Cu2MnSnO4 (Pmn21)

The starting structure is that of Li2CdGeO4 (Pmn21), with Cd replaced by Mn, Ge replaced by Sn, and Li replaced by Cu.

VASP relaxed the atoms and the lattice in PBE+U, with PBE PAW potentials (O, Mn_pv, Cu, Sn_d), a 520 eV cutoff, Gaussian smearing of 0.05 eV, U = 3.9 eV on Mn d and 3×4×4 k-points along the computed cell's own vectors. r2SCAN was run once at that geometry, with no U, from the same starting spins. The spins are collinear and spin–orbit coupling is left out, so no moment has an orbital part. An atom's moment is the part within a sphere round it, so the atoms' moments needn't add up to the cell's. In a test, such moments on V to Ni lay typically 0.2 to 0.4 μB from measured ordered moments. In a test, a search of spin orders like the one below ended with antiparallel spins for three in four known antiferromagnets, and with parallel ones for seven in eight ferromagnets.

Computing times, on virtual CPUs of a shared Intel Xeon server
Method | k-points | Work | Runs | Total CPU time
PBE+U (VASP) | 3×4×4 | 1 cell of 16 atoms, relaxed | 4 | 56 min
r2SCAN (VASP) | 3×4×4 | 1 cell of 16 atoms, fixed geometry | 1 | 33 min
A total includes any relaxation, mostly from another method's geometry, and further runs for band edges, spin states, other properties or references, whose cells and meshes can differ.

In a metal, r2SCAN tends to overstate moments. The PBE+U formation energy is against the pure elements, each relaxed by the same method but with no U on Mn. It includes the fitted corrections of Wang et al. (2021) that the Materials Project uses: −0.687 eV for each O and −1.668 eV for each Mn. In a test on known compounds, such values lay typically 0.05 eV per atom from measured enthalpies, and over 0.18 in one case of ten. It doesn't show whether the crystal is stable against other compounds.

The crystal is orthorhombic, Pmn21 (No. 31), with a = 6.838 Å, b = 5.686 Å, c = 5.607 Å. These and the sites are of the conventional cell, and the computed one has 16 atoms.

Element | Site | Position | Spin moment in PBE+U (μB) | Spin moment in r2SCAN (μB)
O | 2a | 0, 0.8626, 0.6489 | 0.02 | 0.03
O | 2a | 0, 0.1674, 0.1187 | 0.03 | 0.05
O | 4b | 0.2663, 0.6491, 0.1094 | 0.03 | 0.05
Mn | 2a | 0, 0.8090, 0.0152 | 4.55 | 4.43
Cu | 4b | 0.2053, 0.7091, 0.4476 | 0.04 | 0.05
Sn | 2a | 0, 0.1827, 0.4752 | 0.03 | 0.03

Net spin moment of the 16-atom cell: PBE+U gives 9.99 μB, r2SCAN gives 10.00 μB
Formation energy: PBE+U gives −1.320 eV/atom
Volume: PBE+U gives 13.63 Å³ per atom

In PBE+U the state given has parallel spins, and no gap or one of under 0.1 eV. Its spins started with sizes of 5 μB on Mn and 1 μB on Cu. The crystal was first relaxed from a start with parallel spins, and one other pattern of signs was then tried at that geometry. The first state is the one given. The other had antiparallel spins that cancel, and lay within 1 meV per atom of Mn of it, above or below. So small a difference leaves the true order open. The relaxation kept the symmetry of the atoms and their starting spins. Any distortions of under 0.02 Å were then averaged out.